Relaxed structures: Al4HfZrC5

One point defect at a time was put into Al4HfZrC5: C vacancy (site 5 of 5); Hf-on-Al antisite (site 1 of 4). The perfect cell has 33 atoms. Its lattice was held, and the atoms relaxed.

A neutral C vacancy (site 5 of 5) in Al4HfZrC5 (R3m), 33-atom cell, relaxed in LDA (VASP):
32
Lattice="-4.9535 2.8599 0 4.9535 2.8599 0 -1.6512 -0.9533 -13.5007" pbc="T T T"
C -3.303 1.906 -13.441
C 0.001 1.906 -13.444
C 3.302 1.908 -13.444
Hf -1.653 0.955 -12.173
Hf -3.302 3.811 -12.173
Hf 0.001 3.814 -12.173
C 0 0 -10.761
C 1.651 2.86 -10.761
C -1.651 2.86 -10.641
Al -3.356 1.876 -9.939
Al 0.053 1.876 -9.939
Al 3.302 1.968 -9.939
Al -1.651 2.86 -8.155
C -3.293 1.912 -7.951
C -0.009 1.912 -7.951
C -1.651 4.756 -7.951
Al 0 0 -7.676
Al 1.651 2.86 -7.676
Al -3.266 1.927 -5.873
Al -0.036 1.927 -5.874
Al -1.651 4.725 -5.874
C 0 0 -5.513
C 1.651 2.86 -5.513
Al -4.953 2.859 -3.552
Al 1.65 2.861 -3.552
Al -1.65 2.861 -3.501
C -3.292 1.913 -2.744
C -0.009 1.912 -2.743
C -1.652 4.756 -2.743
Zr -1.651 0.949 -1.278
Zr 1.648 0.955 -1.278
Zr 0.003 3.815 -1.268

A neutral Hf-on-Al antisite (site 1 of 4) in Al4HfZrC5 (R3m), 33-atom cell, relaxed in LDA (VASP):
33
Lattice="-4.9535 2.8599 0 4.9535 2.8599 0 -1.6512 -0.9533 -13.5007" pbc="T T T"
C -3.302 1.907 -13.406
C 0 1.907 -13.432
C 3.302 1.907 -13.432
Hf -1.657 0.957 -12.138
Hf -3.302 3.806 -12.138
Hf 0.007 3.817 -12.138
C -0.002 0.001 -10.795
C -1.649 2.861 -10.788
C 1.651 2.858 -10.795
Al -3.305 1.905 -9.935
Al 0.002 1.905 -9.936
Al 3.302 1.909 -9.936
C -3.312 1.901 -8.021
C 0.009 1.901 -8.021
C 3.302 1.918 -8.021
Al 0 0 -7.745
Al -1.651 2.86 -7.739
Al 1.651 2.86 -7.745
Al -3.329 1.891 -5.917
Al 0.026 1.891 -5.917
Al 3.302 1.937 -5.917
C -1.652 2.86 -5.694
C 0 0 -5.509
C 1.651 2.86 -5.509
Al 0 0 -3.561
Hf -1.651 2.86 -3.642
Al 1.651 2.86 -3.561
C -3.318 1.898 -2.648
C 0.016 1.898 -2.648
C 3.302 1.925 -2.648
Zr -1.651 0.941 -1.227
Zr 1.641 0.959 -1.227
Zr 0.011 3.819 -1.226
